Relaxed structures: PdSn

A uniaxial stress strained PdSn along [010]. Positive strain is tensile. The atoms and the rest of the lattice relaxed, so that the only stress is the imposed one.

PdSn (Pnma), -1.6% uniaxial strain along [010], relaxed in r2SCAN (VASP):
{"group": "Pnma", "cell": {"a": 6.204, "b": 3.852, "c": 6.526}, "sites": [["Pd", "4c", 0.0084, 0.25, 0.8094], ["Sn", "4c", 0.1921, 0.25, 0.4135]]}

PdSn (Pnma), -1.6% uniaxial strain along [010], relaxed in PBEsol (VASP):
{"group": "Pnma", "cell": {"a": 6.155, "b": 3.875, "c": 6.361}, "sites": [["Pd", "4c", 0.011, 0.25, 0.8141], ["Sn", "4c", 0.189, 0.25, 0.408]]}

PdSn (Pnma), -0.8% uniaxial strain along [010], relaxed in r2SCAN (VASP):
{"group": "Pnma", "cell": {"a": 6.175, "b": 3.883, "c": 6.509}, "sites": [["Pd", "4c", 0.0086, 0.25, 0.8092], ["Sn", "4c", 0.192, 0.25, 0.412]]}

PdSn (Pnma), -0.8% uniaxial strain along [010], relaxed in PBEsol (VASP):
{"group": "Pnma", "cell": {"a": 6.139, "b": 3.906, "c": 6.324}, "sites": [["Pd", "4c", 0.0115, 0.25, 0.8143], ["Sn", "4c", 0.1887, 0.25, 0.4058]]}

PdSn (Pnma), +0.8% uniaxial strain along [010], relaxed in r2SCAN (VASP):
{"group": "Pnma", "cell": {"a": 6.128, "b": 3.946, "c": 6.462}, "sites": [["Pd", "4c", 0.0093, 0.25, 0.809], ["Sn", "4c", 0.1917, 0.25, 0.4086]]}

PdSn (Pnma), +0.8% uniaxial strain along [010], relaxed in PBEsol (VASP):
{"group": "Pnma", "cell": {"a": 6.109, "b": 3.969, "c": 6.261}, "sites": [["Pd", "4c", 0.0124, 0.25, 0.8145], ["Sn", "4c", 0.1882, 0.25, 0.4017]]}

PdSn (Pnma), +1.6% uniaxial strain along [010], relaxed in r2SCAN (VASP):
{"group": "Pnma", "cell": {"a": 6.113, "b": 3.977, "c": 6.433}, "sites": [["Pd", "4c", 0.0096, 0.25, 0.8089], ["Sn", "4c", 0.1916, 0.25, 0.4068]]}

PdSn (Pnma), +1.6% uniaxial strain along [010], relaxed in PBEsol (VASP):
{"group": "Pnma", "cell": {"a": 6.089, "b": 4.001, "c": 6.237}, "sites": [["Pd", "4c", 0.0128, 0.25, 0.8144], ["Sn", "4c", 0.188, 0.25, 0.3998]]}

PdSn (Pnma), +1.6% uniaxial strain along [010], other dimensions held, relaxed in r2SCAN (VASP):
{"group": "Pnma", "cell": {"a": 6.149, "b": 3.977, "c": 6.487}, "sites": [["Pd", "4c", 0.0086, 0.25, 0.8074], ["Sn", "4c", 0.1933, 0.25, 0.4082]]}

PdSn (Pnma), +1.6% uniaxial strain along [010], other dimensions held, relaxed in PBEsol (VASP):
{"group": "Pnma", "cell": {"a": 6.126, "b": 4.001, "c": 6.289}, "sites": [["Pd", "4c", 0.0118, 0.25, 0.8132], ["Sn", "4c", 0.1894, 0.25, 0.4013]]}
